Relaxed structures: Sc2RuNi

In Sc2RuNi, every Ni atom was replaced by Co or Ir. Each began in the structure of Sc2RuNi, and the atoms and the lattice relaxed within its symmetry.

Sc2RuNi (P4/mmm), relaxed in OFR2 (VASP):
{"group": "P4/mmm", "cell": {"a": 3.187, "c": 6.202}, "sites": [["Ni", "1c", 0.5, 0.5, 0], ["Ru", "1d", 0.5, 0.5, 0.5], ["Sc", "2g", 0, 0, 0.2503]]}

Sc2RuCo (P4/mmm), relaxed in LDA (GPAW):
{"group": "P4/mmm", "cell": {"a": 3.093, "c": 6.147}, "sites": [["Co", "1c", 0.5, 0.5, 0], ["Ru", "1d", 0.5, 0.5, 0.5], ["Sc", "2g", 0, 0, 0.2456]]}

Sc2RuCo (P4/mmm), relaxed in OFR2 (VASP):
{"group": "P4/mmm", "cell": {"a": 3.14, "c": 6.252}, "sites": [["Co", "1c", 0.5, 0.5, 0], ["Ru", "1d", 0.5, 0.5, 0.5], ["Sc", "2g", 0, 0, 0.2465]]}

Sc2RuIr (P4/mmm), relaxed in PBEsol (VASP):
{"group": "P4/mmm", "cell": {"a": 3.174, "c": 6.361}, "sites": [["Ir", "1c", 0.5, 0.5, 0], ["Ru", "1d", 0.5, 0.5, 0.5], ["Sc", "2g", 0, 0, 0.2531]]}

Sc2RuIr (P4/mmm), relaxed in LDA (GPAW):
{"group": "P4/mmm", "cell": {"a": 3.142, "c": 6.297}, "sites": [["Ir", "1c", 0.5, 0.5, 0], ["Ru", "1d", 0.5, 0.5, 0.5], ["Sc", "2g", 0, 0, 0.2535]]}

Sc2RuIr (P4/mmm), relaxed in OFR2 (VASP):
{"group": "P4/mmm", "cell": {"a": 3.186, "c": 6.382}, "sites": [["Ir", "1c", 0.5, 0.5, 0], ["Ru", "1d", 0.5, 0.5, 0.5], ["Sc", "2g", 0, 0, 0.2527]]}

Sc2RuIr (P4/mmm), held on the lattice of Sc2RuNi, relaxed in r2SCAN (VASP):
{"group": "P4/mmm", "cell": {"a": 3.205, "c": 6.235}, "sites": [["Ir", "1c", 0.5, 0.5, 0], ["Ru", "1d", 0.5, 0.5, 0.5], ["Sc", "2g", 0, 0, 0.253]]}

Sc2RuIr (P4/mmm), held on the lattice of Sc2RuNi, relaxed in PBEsol (VASP):
{"group": "P4/mmm", "cell": {"a": 3.176, "c": 6.176}, "sites": [["Ir", "1c", 0.5, 0.5, 0], ["Ru", "1d", 0.5, 0.5, 0.5], ["Sc", "2g", 0, 0, 0.2533]]}

Sc2RuIr (P4/mmm), held on the lattice of Sc2RuNi, relaxed in LDA (GPAW):
{"group": "P4/mmm", "cell": {"a": 3.138, "c": 6.099}, "sites": [["Ir", "1c", 0.5, 0.5, 0], ["Ru", "1d", 0.5, 0.5, 0.5], ["Sc", "2g", 0, 0, 0.2536]]}

Sc2RuIr (P4/mmm), held on the lattice of Sc2RuNi, relaxed in OFR2 (VASP):
{"group": "P4/mmm", "cell": {"a": 3.187, "c": 6.202}, "sites": [["Ir", "1c", 0.5, 0.5, 0], ["Ru", "1d", 0.5, 0.5, 0.5], ["Sc", "2g", 0, 0, 0.253]]}
